MgCr3Ni4O12 (Im-3)

The starting structure is that of CaCu3Sn4O12 (Im-3), with Cu replaced by Cr, Ca replaced by Mg, and Sn replaced by Ni.

VASP relaxed the atoms and the lattice in PBE+U, with PBE PAW potentials (O, Mg, Cr_pv, Ni_pv), a 520 eV cutoff, Gaussian smearing of 0.05 eV, U = 3.7 eV on Cr d, U = 6.2 eV on Ni d and 5×5×5 k-points along the computed cell's own vectors. r2SCAN was run once at that geometry, with no U, from the same starting spins. Its potential for Cr has the 3p shell in the core. The spins are collinear and spin–orbit coupling is left out, so no moment has an orbital part. An atom's moment is the part within a sphere round it, so the atoms' moments needn't add up to the cell's. In a test, such moments on V to Ni lay typically 0.2 to 0.4 μB from measured ordered moments. In a test, a search of spin orders like the one below ended with antiparallel spins for three in four known antiferromagnets, and with parallel ones for seven in eight ferromagnets.

Computing times, on virtual CPUs of a shared Intel Xeon server
Method | k-points | Work | Runs | Total CPU time
PBE+U (VASP) | 5×5×5 | 1 cell of 20 atoms, relaxed | 12 | 9.3 h
r2SCAN (VASP) | 5×5×5 | 1 cell of 20 atoms, fixed geometry | 1 | 26 min
A total includes any relaxation, mostly from another method's geometry, and further runs for band edges, spin states, other properties or references, whose cells and meshes can differ.

A machine-learned potential finds that the relaxed structure, once disturbed, distorts and gains about 168 meV per atom or more. In a metal, r2SCAN tends to overstate moments. The PBE+U formation energy is against the pure elements, each relaxed by the same method but with no U on Cr or Ni. It includes the fitted corrections of Wang et al. (2021) that the Materials Project uses: −0.687 eV for each O, −1.999 eV for each Cr and −2.541 eV for each Ni. In a test on known compounds, such values lay typically 0.05 eV per atom from measured enthalpies, and over 0.18 in one case of ten. It doesn't show whether the crystal is stable against other compounds.

Net spin moment of the 20-atom cell: PBE+U gives 12.00 μB, r2SCAN gives 12.00 μB
Formation energy: PBE+U gives −1.429 eV/atom
Volume: PBE+U gives 9.80 Å³ per atom

In PBE+U the state given has parallel spins, and no gap or one of under 0.1 eV. Its spins started with sizes of 4 μB on Cr and 3 μB on Ni. The crystal was first relaxed from a start with parallel spins, and two other patterns of signs were then tried at that geometry. The first state is the one given. The nearest other had antiparallel spins that don't cancel, with a net moment of 3.80 μB for this cell, and lay 120 meV per atom of Cr or Ni above it. An order that wasn't tried may lie lower. The relaxation kept the symmetry of the atoms and their starting spins. Any distortions of under 0.02 Å were then averaged out.

The crystal is cubic (Im-3). Its 20-atom cell in POSCAR format:
MgCr3Ni4O12
1.0
-3.6591 3.6591 3.6591
3.6591 -3.6591 3.6591
3.6591 3.6591 -3.6591
O Mg Cr Ni
12 1 3 4
Direct
0.3084 0.1253 0.8169
0.6916 0.8747 0.1831
0.6916 0.5085 0.8169
0.4915 0.1831 0.3084
0.1831 0.3084 0.4915
0.8169 0.3084 0.1253
0.8747 0.1831 0.6916
0.8169 0.6916 0.5085
0.3084 0.4915 0.1831
0.5085 0.8169 0.6916
0.1831 0.6916 0.8747
0.1253 0.8169 0.3084
0 0 0
0.5 0 0.5
0.5 0.5 0
0 0.5 0.5
0.5 0.5 0.5
0.5 0 0
0 0.5 0
0 0 0.5

Spin moments in μB, in the same order of atoms:
PBE+U: −0.19 −0.19 −0.19 −0.19 −0.19 −0.19 −0.19 −0.19 −0.19 −0.19 −0.19 −0.19 0.01 2.95 2.95 2.95 1.35 1.35 1.35 1.35
r2SCAN: −0.07 −0.07 −0.07 −0.07 −0.07 −0.07 −0.07 −0.07 −0.07 −0.07 −0.07 −0.07 0.01 2.89 2.89 2.89 0.99 0.99 0.99 0.99